Relaxed structures: Y4RhNi3

In Y4RhNi3, one Ni atom in 12 (site 1 of 3) was replaced by Fe or Pt. All runs used one cell of 32 atoms, in which the atoms and the lattice relaxed.

Y4RhNi3 (Pmm2), relaxed in r2SCAN:
{"group": "Pmm2", "cell": {"a": 3.834, "b": 4.067, "c": 10.466}, "sites": [["Ni", "1a", 0, 0, 0.7064], ["Ni", "1b", 0, 0.5, 0.5754], ["Ni", "1c", 0.5, 0, 0.2202], ["Rh", "1d", 0.5, 0.5, 0.0636], ["Y", "1a", 0, 0, 0.0002], ["Y", "1b", 0, 0.5, 0.2823], ["Y", "1c", 0.5, 0, 0.5014], ["Y", "1d", 0.5, 0.5, 0.781]]}

Y4RhNi3 (Pmm2), relaxed in PBEsol:
{"group": "Pmm2", "cell": {"a": 3.76, "b": 4.069, "c": 10.302}, "sites": [["Ni", "1a", 0, 0, 0.5729], ["Ni", "1b", 0, 0.5, 0.7085], ["Ni", "1d", 0.5, 0.5, 0.221], ["Rh", "1c", 0.5, 0, 0.0629], ["Y", "1a", 0, 0, 0.2829], ["Y", "1b", 0, 0.5, 0.9997], ["Y", "1c", 0.5, 0, 0.7808], ["Y", "1d", 0.5, 0.5, 0.5018]]}

Fe substituting for Ni (site 1 of 3) in Y4RhNi3 (Pmm2), 1 in 12, spin-polarized, relaxed in r2SCAN:
{"group": "Fmm2", "cell": {"a": 8.062, "b": 15.566, "c": 21.014}, "sites": [["Fe", "4a", 0, 0, 0.6538], ["Ni", "4a", 0, 0, 0.1497], ["Ni", "8b", 0.25, 0.25, 0.2133], ["Ni", "8c", 0, 0.1245, 0.3896], ["Ni", "8c", 0, 0.1247, 0.8899], ["Ni", "8c", 0, 0.2498, 0.1463], ["Ni", "8d", 0.2473, 0, 0.7094], ["Rh", "16e", 0.2487, 0.1249, 0.9671], ["Y", "4a", 0, 0, 0.4993], ["Y", "4a", 0, 0, 0.9997], ["Y", "8b", 0.25, 0.25, 0.3597], ["Y", "8c", 0, 0.1279, 0.2495], ["Y", "8c", 0, 0.1298, 0.7514], ["Y", "8c", 0, 0.2491, 0.4993], ["Y", "8d", 0.25, 0, 0.8582], ["Y", "16e", 0.2477, 0.1276, 0.1087]]}

Fe substituting for Ni (site 1 of 3) in Y4RhNi3 (Pmm2), 1 in 12, spin-polarized, relaxed in PBEsol:
{"group": "Fmm2", "cell": {"a": 8.002, "b": 15.221, "c": 20.766}, "sites": [["Fe", "4a", 0, 0, 0.6518], ["Ni", "4a", 0, 0, 0.1465], ["Ni", "8b", 0.25, 0.25, 0.2132], ["Ni", "8c", 0, 0.1248, 0.8896], ["Ni", "8c", 0, 0.1254, 0.3889], ["Ni", "8c", 0, 0.2483, 0.1455], ["Ni", "8d", 0.2455, 0, 0.7127], ["Rh", "16e", 0.2494, 0.1252, 0.4676], ["Y", "4a", 0, 0, 0.0003], ["Y", "4a", 0, 0, 0.5007], ["Y", "8b", 0.25, 0.25, 0.3589], ["Y", "8c", 0, 0.1248, 0.2489], ["Y", "8c", 0, 0.1283, 0.7505], ["Y", "8c", 0, 0.2493, 0.0002], ["Y", "8d", 0.2496, 0, 0.3582], ["Y", "16e", 0.2474, 0.1249, 0.609]]}

Pt substituting for Ni (site 1 of 3) in Y4RhNi3 (Pmm2), 1 in 12, relaxed in r2SCAN:
{"group": "Fmm2", "cell": {"a": 8.175, "b": 15.355, "c": 20.946}, "sites": [["Ni", "4a", 0, 0, 0.8529], ["Ni", "8b", 0.25, 0.25, 0.2878], ["Ni", "8c", 0, 0.1253, 0.6093], ["Ni", "8c", 0, 0.1254, 0.1105], ["Ni", "8c", 0, 0.2493, 0.3528], ["Ni", "8d", 0.2404, 0, 0.7845], ["Pt", "4a", 0, 0, 0.3584], ["Rh", "16e", 0.2484, 0.1255, 0.0322], ["Y", "4a", 0, 0, 0.0011], ["Y", "4a", 0, 0, 0.5005], ["Y", "8b", 0.25, 0.25, 0.141], ["Y", "8c", 0, 0.1251, 0.2504], ["Y", "8c", 0, 0.1257, 0.7498], ["Y", "8c", 0, 0.2491, 0.5006], ["Y", "8d", 0.2495, 0, 0.6412], ["Y", "16e", 0.2457, 0.1258, 0.8909]]}

Pt substituting for Ni (site 1 of 3) in Y4RhNi3 (Pmm2), 1 in 12, relaxed in PBEsol:
{"group": "Fmm2", "cell": {"a": 8.174, "b": 15.064, "c": 20.637}, "sites": [["Ni", "4a", 0, 0, 0.8538], ["Ni", "8b", 0.25, 0.25, 0.2864], ["Ni", "8c", 0, 0.1253, 0.61], ["Ni", "8c", 0, 0.1255, 0.1108], ["Ni", "8c", 0, 0.2489, 0.3538], ["Ni", "8d", 0.2417, 0, 0.7837], ["Pt", "4a", 0, 0, 0.3587], ["Rh", "16e", 0.2484, 0.1255, 0.0319], ["Y", "4a", 0, 0, 0.0008], ["Y", "4a", 0, 0, 0.5007], ["Y", "8b", 0.25, 0.25, 0.1412], ["Y", "8c", 0, 0.1254, 0.2504], ["Y", "8c", 0, 0.1257, 0.7501], ["Y", "8c", 0, 0.2489, 0.5004], ["Y", "8d", 0.2497, 0, 0.6414], ["Y", "16e", 0.2453, 0.1259, 0.8909]]}
